Relaxed structures: LiI

Biaxial strain was applied to LiI in the (001) plane. Positive strain is tensile. The atoms and the rest of the lattice relaxed, so that the only stress is the imposed one.

LiI (Fm-3m), -1% biaxial strain in the (001) plane, relaxed in PBEsol (VASP):
{"group": "I4/mmm", "cell": {"a": 4.132, "c": 5.938}, "sites": [["I", "2b", 0, 0, 0.5], ["Li", "2a", 0, 0, 0]]}

LiI (Fm-3m), -2% biaxial strain in the (001) plane, relaxed in PBEsol (VASP):
{"group": "I4/mmm", "cell": {"a": 4.09, "c": 5.975}, "sites": [["I", "2b", 0, 0, 0.5], ["Li", "2a", 0, 0, 0]]}

LiI (Fm-3m), -3% biaxial strain in the (001) plane, relaxed in PBEsol (VASP):
{"group": "I4/mmm", "cell": {"a": 4.048, "c": 6.013}, "sites": [["I", "2b", 0, 0, 0.5], ["Li", "2a", 0, 0, 0]]}

LiI (Fm-3m), -3% biaxial strain in the (001) plane, other dimensions held, relaxed in PBEsol (VASP):
{"group": "I4/mmm", "cell": {"a": 4.048, "c": 5.902}, "sites": [["I", "2b", 0, 0, 0.5], ["Li", "2a", 0, 0, 0]]}
